Crystal record: Mg2SiCO6 (R32)

Mg2SiCO6 was built from Ca2SiCO6 (R32; itself made from CaCO3 by substitution) by replacing Ca by Mg.

Method
We optimised the atoms and lattice with plane-wave PBE in VASP, keeping the symmetry. We then ran the hybrid HSE06@PBE (GPAW) and mBJ (VASP) on the result. For comparison we relaxed it with the machine-learned potential SevenNet-l3i5+D3(BJ).

Computing times, on virtual CPUs of a shared server
Method | k-points | One run
PBE (VASP) | 6×6×6 | not given
mBJ (VASP) | 6×6×6 | not given
HSE06@PBE (GPAW) | 3×3×3 | 4 min on 2 CPUs
SevenNet-l3i5+D3(BJ) | n/a | 1.3 s on 1 CPU
One run is the wall time to compute the 10-atom cell from scratch, at fixed geometry with those k-points, plus any analysis of its bands, orbitals and charges, which differs between methods.

The formation energy's elemental references include diamond-cubic C. In PBE, the valence edge lies off the points of symmetry and was only roughly located, which at times puts the hole mass 10% or more off.

Structure
The crystal is trigonal (R32). Its primitive cell in POSCAR format:
Mg2SiCO6
1.0
2.4433 -4.2319 0
4.8866 0 0
-2.4433 1.4106 5.0444
C O Si Mg
1 6 1 2
Direct
0.5 0.5 0.5
0 0.6776 0
0.3224 0 0
0.7677 0.2323 0.5
0.5 0.7677 0.5
0.2323 0.5 0.5
0.6776 0.3224 0
0 0 0
0.7484 0.7484 0.2451
0.2516 0.2516 0.7549

Mg has 6 O at 2.07 to 2.22 Å; Si has 3 O at 1.58 Å; C has 3 O at 1.31 Å.

Properties
Property | Method and value
Band gap (eV) | PBE gives 4.23, HSE06@PBE gives 6.14, mBJ gives 6.59
Formation energy (eV/atom) | PBE gives −2.263, SevenNet-l3i5+D3(BJ) gives −2.304
Volume per atom (Å³) | PBE gives 10.43, SevenNet-l3i5+D3(BJ) gives 10.06
Bulk modulus (GPa) | SevenNet-l3i5+D3(BJ) gives 72
Harmonic-mean hole mass (m_e) | PBE gives 3.64

In PBE the gap is indirect; the valence edge is mainly O p.

Stability
At 0 K, SevenNet-l3i5+D3(BJ) finds no imaginary vibration in a supercell of 80 atoms.